Relaxed structures: BAs

In BAs, every As atom was replaced by N, P or Sb. Each began in the structure of BAs, and the atoms and the lattice relaxed within its symmetry.

BP (F-43m), held on the lattice of BAs, relaxed in PBE (Quantum ESPRESSO):
{"group": "F-43m", "cell": {"a": 4.82}, "sites": [["B", "4d", 0.25, 0.25, 0.75], ["P", "4a", 0, 0, 0]]}
